CoAg2NiAl4 (Pmmm)

This crystal was derived from CoPt2NiAl4 (Pmmm; itself made from NiAl by substitution) by replacing Pt by Ag.

Structure relaxed by PBEsol in the program VASP. Also run on that structure: the hybrid HSE06 (our DFT code) and r2SCAN (VASP). Relaxed separately: the machine-learned potential MACE-MPA-0.

Computing times, on virtual CPUs of a shared AMD EPYC server
Method | k-points | One run
PBEsol (VASP) | 14×7×7 | not given
r2SCAN (VASP) | 14×7×7 | not given
MGGAC (VASP) | 14×7×7 | not given
HSE06 (our DFT code) | 13×7×7 | 80 s on 16 CPUs
MACE-MPA-0 | n/a | under 1 s on 1 CPU
PBEsol+DMFT (w2dynamics) | 12×6×6 | not given
One run is the wall time to compute the 8-atom cell from scratch, at fixed geometry with those k-points, plus any analysis of its bands, orbitals and charges, which differs between methods. DMFT's k-points and times are for primitive cells, which can have fewer atoms, and one run covers its bands and all the iterations of its loop.

HSE06 tends to make a metal's bands too wide and its moments too large, so a GGA is often nearer to measurement. The density of states is a broadened average over interpolated bands, and can be 20% or more from the value at the Fermi level itself. The spins were started parallel, and another order may lie lower.

The crystal is orthorhombic (Pmmm). Its primitive cell in extended XYZ format, in Å:
8
Lattice="2.8722 0 0 0 6.6168 0 0 0 5.7606" pbc="T T T"
Al 1.436 4.701 4.307
Al 1.436 4.701 1.454
Al 1.436 1.916 4.307
Al 1.436 1.916 1.454
Co 0 3.308 2.88
Ni 0 3.308 0
Ag 0 0 0
Ag 0 0 2.88

At 0 K, MACE-MPA-0 finds no imaginary vibration in a supercell of 16 atoms.

Formation energy (eV/atom): PBEsol gives −0.367, MACE-MPA-0 gives −0.332
Spin moment per atom (μB): PBEsol gives 0.04, HSE06 gives 0.13, r2SCAN gives 0.10
Volume per atom (Å³): PBEsol gives 13.68, MACE-MPA-0 gives 13.95
Bulk modulus (GPa): MACE-MPA-0 gives 124
Density of states within 0.4 eV of E_F (states/eV per atom): PBEsol gives 0.37, HSE06 gives 0.19, r2SCAN gives 0.28
Shear modulus (GPa): MACE-MPA-0 gives 43
Debye temperature from elasticity (K): MACE-MPA-0 gives 357

It has no band gap in PBEsol. It has none in HSE06 either. The force field EAM has no result, as it relaxes the crystal to another structure. Dynamical mean-field theory (PBEsol+DMFT in w2dynamics; U = 7.3 eV and J = 0.88 eV on Co d; U = 8.5 eV and J = 0.93 eV on Ni d) describes the paramagnet at 600 K. Such results depend on U and J. The paramagnet is a Fermi liquid. It has a mass enhancement of 1.3 and no large unscreened d moment.